Relaxed structures: LiTaIrAl

Hydrostatic pressure was applied to LiTaIrAl. The atoms and the lattice relaxed at each pressure.

LiTaIrAl (F-43m), relaxed in PBEsol+D3(BJ)-ATM (our DFT code):
{"group": "F-43m", "cell": {"a": 6.057}, "sites": [["Al", "4c", 0.25, 0.25, 0.25], ["Ir", "4b", 0, 0, 0.5], ["Li", "4a", 0, 0, 0], ["Ta", "4d", 0.25, 0.25, 0.75]]}

LiTaIrAl (F-43m), relaxed in vdW-DF3-opt1 (Quantum ESPRESSO):
{"group": "F-43m", "cell": {"a": 6.127}, "sites": [["Al", "4d", 0.25, 0.25, 0.75], ["Ir", "4b", 0, 0, 0.5], ["Li", "4a", 0, 0, 0], ["Ta", "4c", 0.25, 0.25, 0.25]]}

LiTaIrAl (F-43m), at 4 GPa, relaxed in r2SCAN (our DFT code):
{"group": "F-43m", "cell": {"a": 6.087}, "sites": [["Al", "4c", 0.25, 0.25, 0.25], ["Ir", "4b", 0, 0, 0.5], ["Li", "4a", 0, 0, 0], ["Ta", "4d", 0.25, 0.25, 0.75]]}

LiTaIrAl (F-43m), at 4 GPa, relaxed in PBEsol (Quantum ESPRESSO):
{"group": "F-43m", "cell": {"a": 6.064}, "sites": [["Al", "4c", 0.25, 0.25, 0.25], ["Ir", "4b", 0, 0, 0.5], ["Li", "4a", 0, 0, 0], ["Ta", "4d", 0.25, 0.25, 0.75]]}

LiTaIrAl (F-43m), at 4 GPa, relaxed in vdW-DF3-opt1 (Quantum ESPRESSO):
{"group": "F-43m", "cell": {"a": 6.085}, "sites": [["Al", "4c", 0.25, 0.25, 0.25], ["Ir", "4b", 0, 0, 0.5], ["Li", "4a", 0, 0, 0], ["Ta", "4d", 0.25, 0.25, 0.75]]}

LiTaIrAl (F-43m), at 4 GPa, relaxed in LDA (SIESTA):
{"group": "F-43m", "cell": {"a": 6.019}, "sites": [["Al", "4c", 0.25, 0.25, 0.25], ["Ir", "4b", 0, 0, 0.5], ["Li", "4a", 0, 0, 0], ["Ta", "4d", 0.25, 0.25, 0.75]]}

LiTaIrAl (F-43m), at 8 GPa, relaxed in r2SCAN (our DFT code):
{"group": "F-43m", "cell": {"a": 6.05}, "sites": [["Al", "4c", 0.25, 0.25, 0.25], ["Ir", "4b", 0, 0, 0.5], ["Li", "4a", 0, 0, 0], ["Ta", "4d", 0.25, 0.25, 0.75]]}

LiTaIrAl (F-43m), at 8 GPa, relaxed in PBEsol (Quantum ESPRESSO):
{"group": "F-43m", "cell": {"a": 6.026}, "sites": [["Al", "4d", 0.25, 0.25, 0.75], ["Ir", "4b", 0, 0, 0.5], ["Li", "4a", 0, 0, 0], ["Ta", "4c", 0.25, 0.25, 0.25]]}

LiTaIrAl (F-43m), at 8 GPa, relaxed in vdW-DF3-opt1 (Quantum ESPRESSO):
{"group": "F-43m", "cell": {"a": 6.046}, "sites": [["Al", "4d", 0.25, 0.25, 0.75], ["Ir", "4b", 0, 0, 0.5], ["Li", "4a", 0, 0, 0], ["Ta", "4c", 0.25, 0.25, 0.25]]}

LiTaIrAl (F-43m), at 8 GPa, relaxed in LDA (SIESTA):
{"group": "F-43m", "cell": {"a": 5.985}, "sites": [["Al", "4d", 0.25, 0.25, 0.75], ["Ir", "4b", 0, 0, 0.5], ["Li", "4a", 0, 0, 0], ["Ta", "4c", 0.25, 0.25, 0.25]]}

LiTaIrAl (F-43m), at 12 GPa, relaxed in r2SCAN (our DFT code):
{"group": "F-43m", "cell": {"a": 6.015}, "sites": [["Al", "4c", 0.25, 0.25, 0.25], ["Ir", "4b", 0, 0, 0.5], ["Li", "4a", 0, 0, 0], ["Ta", "4d", 0.25, 0.25, 0.75]]}

LiTaIrAl (F-43m), at 12 GPa, relaxed in PBEsol (Quantum ESPRESSO):
{"group": "F-43m", "cell": {"a": 5.992}, "sites": [["Al", "4d", 0.25, 0.25, 0.75], ["Ir", "4b", 0, 0, 0.5], ["Li", "4a", 0, 0, 0], ["Ta", "4c", 0.25, 0.25, 0.25]]}

LiTaIrAl (F-43m), at 12 GPa, relaxed in PBEsol+D3(BJ)-ATM (our DFT code):
{"group": "F-43m", "cell": {"a": 5.951}, "sites": [["Al", "4d", 0.25, 0.25, 0.75], ["Ir", "4b", 0, 0, 0.5], ["Li", "4a", 0, 0, 0], ["Ta", "4c", 0.25, 0.25, 0.25]]}

LiTaIrAl (F-43m), at 12 GPa, relaxed in vdW-DF3-opt1 (Quantum ESPRESSO):
{"group": "F-43m", "cell": {"a": 6.011}, "sites": [["Al", "4d", 0.25, 0.25, 0.75], ["Ir", "4b", 0, 0, 0.5], ["Li", "4a", 0, 0, 0], ["Ta", "4c", 0.25, 0.25, 0.25]]}

LiTaIrAl (F-43m), at 12 GPa, relaxed in LDA (SIESTA):
{"group": "F-43m", "cell": {"a": 5.954}, "sites": [["Al", "4c", 0.25, 0.25, 0.25], ["Ir", "4b", 0, 0, 0.5], ["Li", "4a", 0, 0, 0], ["Ta", "4d", 0.25, 0.25, 0.75]]}
